Tetragonal Cs2AgAuF6 from first principles

The starting structure is a calculated one from the Alexandria database (agm004927513).

How was it computed?
The geometry is from HSE06 (VASP, 520 eV cutoff) under symmetry constraints. Single-point runs followed with OFR2 (VASP). Values from r2SCAN (VASP) and the machine-learned potential SevenNet-l3i5+D3(BJ) follow a separate relaxation.

Computing times, on virtual CPUs of a shared Intel Xeon server
Method | k-points | One run
HSE06 (VASP) | 3×3×3 | not given
r2SCAN (VASP) | 5×5×5 | not given
OFR2 (VASP) | 5×5×5 | not given
r2SCAN+D3(BJ) (GPAW) | 5×5×5 | 4.6 min on 4 CPUs
HSEsol (VASP) | 3×3×3 | not given
SevenNet-l3i5+D3(BJ) | n/a | under 1 s on 1 CPU
One run is the wall time to compute the 10-atom cell from scratch, at fixed geometry with those k-points, plus any analysis of its bands, orbitals and charges, which differs between methods. Semilocal runs correct the energies, forces and stresses of HSE06 (VASP) and HSEsol (VASP) for a coarse k-mesh, and a single run's time leaves them out.

OFR2 is an orbital-free form of r2SCAN, made for metals, which takes the density's Laplacian in place of the kinetic energy density. OFR2 typically makes a semiconductor's gap 1.0 eV too narrow. The HSE06 k-mesh is coarse, which can put its gap about 0.05 eV off.

What does the calculation predict?
Property | HSE06 | r2SCAN | SevenNet-l3i5+D3(BJ) | OFR2
Band gap (eV) | 2.02 | 0.38 | n/a | 1.00
Formation energy (eV/atom) | −1.872 | −2.029 | −1.858 | n/a
Volume per atom (Å³) | 20.46 | 18.93 | 19.74 | n/a
Bulk modulus (GPa) | n/a | n/a | 20 | n/a
Harmonic-mean electron mass (m_e) | 1.750 | 0.626 | n/a | 1.320
Harmonic-mean hole mass (m_e) | 1.58 | 1.07 | n/a | 1.23
Shear modulus (GPa) | n/a | n/a | 9 | n/a

In HSE06 the gap is indirect. In VASP, PBEsol gives a band gap of 0.31 eV (while in GPAW it gives 0.10 eV).

What is known of its stability?
At 0 K, PBEsol in the program GPAW finds no imaginary vibration at the zone centre.

Where are the atoms?
Tetragonal, I4/mmm (No. 139), with a = 6.438 Å, c = 9.874 Å
F 4e (0, 0, 0.217), 8h (0.286, 0.286, 0)
Ag 2a (0, 0, 0)
Cs 4d (0, 1/2, 1/4)
Au 2b (0, 0, 1/2)

Ag has 6 F at 2.14 to 2.61 Å; Au has 4 F at 1.94 Å.